Relaxed structures: ScFe2

Biaxial strain was applied to ScFe2 in the (10-10) plane. Positive strain is tensile. The atoms and the rest of the lattice relaxed, so that the only stress is the imposed one.

ScFe2 (P63/mmc), -1% biaxial strain in the (10-10) plane, spin-polarized, relaxed in PBEsol (VASP):
{"group": "Cmcm", "cell": {"a": 4.775, "b": 8.414, "c": 7.842}, "sites": [["Fe", "4a", 0, 0, 0], ["Fe", "4c", 0, 0.1679, 0.25], ["Fe", "8g", 0.2473, 0.4155, 0.25], ["Sc", "8f", 0, 0.3339, 0.5627]]}

ScFe2 (P63/mmc), -2% biaxial strain in the (10-10) plane, spin-polarized, relaxed in PBEsol (VASP):
{"group": "Cmcm", "cell": {"a": 4.727, "b": 8.478, "c": 7.763}, "sites": [["Fe", "4a", 0, 0, 0], ["Fe", "4c", 0, 0.1676, 0.25], ["Fe", "8g", 0.2466, 0.4149, 0.25], ["Sc", "8f", 0, 0.3344, 0.5626]]}

ScFe2 (P63/mmc), -3% biaxial strain in the (10-10) plane, spin-polarized, relaxed in PBEsol (VASP):
{"group": "Cmcm", "cell": {"a": 4.679, "b": 8.544, "c": 7.684}, "sites": [["Fe", "4a", 0, 0, 0], ["Fe", "4c", 0, 0.1673, 0.25], ["Fe", "8g", 0.2459, 0.4143, 0.25], ["Sc", "8f", 0, 0.3349, 0.5626]]}

ScFe2 (P63/mmc), -3% biaxial strain in the (10-10) plane, other dimensions held, spin-polarized, relaxed in PBEsol (VASP):
{"group": "Cmcm", "cell": {"a": 4.679, "b": 8.354, "c": 7.684}, "sites": [["Fe", "4a", 0, 0, 0], ["Fe", "4c", 0, 0.1682, 0.25], ["Fe", "8g", 0.2458, 0.4146, 0.25], ["Sc", "8f", 0, 0.3342, 0.5631]]}
